Relaxed structures: Sc2TiMnSi2

Films of Sc2TiMnSi2 with (001) faces were cut to different thicknesses. Each has the bulk's composition, and bare surfaces. The in-plane lattice was held at the bulk's, and all atoms relaxed.

The (001) surface of Sc2TiMnSi2 (P-4m2), 7.0 Å film, spin-polarized, relaxed in PBEsol (our DFT code):
6
Lattice="3.7224 0 0 0 3.7224 0 0 0 17.9135" pbc="T T F"
Sc 1.861 0 6.605
Si 0 1.861 7.225
Ti 0 0 8.957
Mn 1.861 1.861 8.957
Si 1.861 0 10.688
Sc 0 1.861 11.308

The (001) surface of Sc2TiMnSi2 (P-4m2), 7.0 Å film, spin-polarized, relaxed in r2SCAN (VASP) (doubtful):
6
Lattice="3.8522 0 0 0 3.8522 0 0 0 17.9135" pbc="T T F"
Sc 1.926 0 6.657
Si 0 1.926 7.189
Ti 0 0 8.957
Mn 1.926 1.926 8.957
Si 1.926 0 10.724
Sc 0 1.926 11.256

The (001) surface of Sc2TiMnSi2 (P-4m2), 14.1 Å film, spin-polarized, relaxed in PBEsol (our DFT code):
12
Lattice="3.7224 0 0 0 3.7224 0 0 0 24.9404" pbc="T T F"
Sc 1.861 0 6.611
Si 0 1.861 7.226
Mn 1.861 1.861 8.937
Ti 0 0 8.958
Si 1.861 0 10.688
Sc 0 1.861 11.419
Sc 1.861 0 13.521
Si 0 1.861 14.253
Ti 0 0 15.982
Mn 1.861 1.861 16.003
Si 1.861 0 17.714
Sc 0 1.861 18.329

The (001) surface of Sc2TiMnSi2 (P-4m2), 14.1 Å film, spin-polarized, relaxed in r2SCAN (VASP) (doubtful):
12
Lattice="3.8522 0 0 0 3.8522 0 0 0 24.9404" pbc="T T F"
Sc 1.926 0 6.638
Si 0 1.926 7.17
Ti 0 0 8.946
Mn 1.926 1.926 8.94
Si 1.926 0 10.707
Sc 0 1.926 11.395
Sc 1.926 0 13.546
Si 0 1.926 14.234
Ti 0 0 15.994
Mn 1.926 1.926 16
Si 1.926 0 17.771
Sc 0 1.926 18.302

The (001) surface of Sc2TiMnSi2 (P-4m2), 21.1 Å film, spin-polarized, relaxed in PBEsol (our DFT code):
18
Lattice="3.7224 0 0 0 3.7224 0 0 0 31.9673" pbc="T T F"
Sc 1.861 0 6.612
Si 0 1.861 7.226
Mn 1.861 1.861 8.939
Ti 0 0 8.959
Si 1.861 0 10.687
Sc 0 1.861 11.419
Sc 1.861 0 13.526
Si 0 1.861 14.258
Ti 0 0 15.984
Mn 1.861 1.861 15.984
Si 1.861 0 17.71
Sc 0 1.861 18.441
Sc 1.861 0 20.548
Si 0 1.861 21.28
Ti 0 0 23.008
Mn 1.861 1.861 23.028
Si 1.861 0 24.741
Sc 0 1.861 25.355

The (001) surface of Sc2TiMnSi2 (P-4m2), 21.1 Å film, spin-polarized, relaxed in r2SCAN (VASP) (doubtful):
18
Lattice="3.8522 0 0 0 3.8522 0 0 0 31.9673" pbc="T T F"
Sc 1.926 0 6.638
Si 0 1.926 7.168
Ti 0 0 8.946
Mn 1.926 1.926 8.943
Si 1.926 0 10.706
Sc 0 1.926 11.388
Sc 1.926 0 13.549
Si 0 1.926 14.223
Ti 0 0 15.984
Mn 1.926 1.926 15.984
Si 1.926 0 17.744
Sc 0 1.926 18.418
Sc 1.926 0 20.579
Si 0 1.926 21.261
Ti 0 0 23.021
Mn 1.926 1.926 23.024
Si 1.926 0 24.8
Sc 0 1.926 25.329
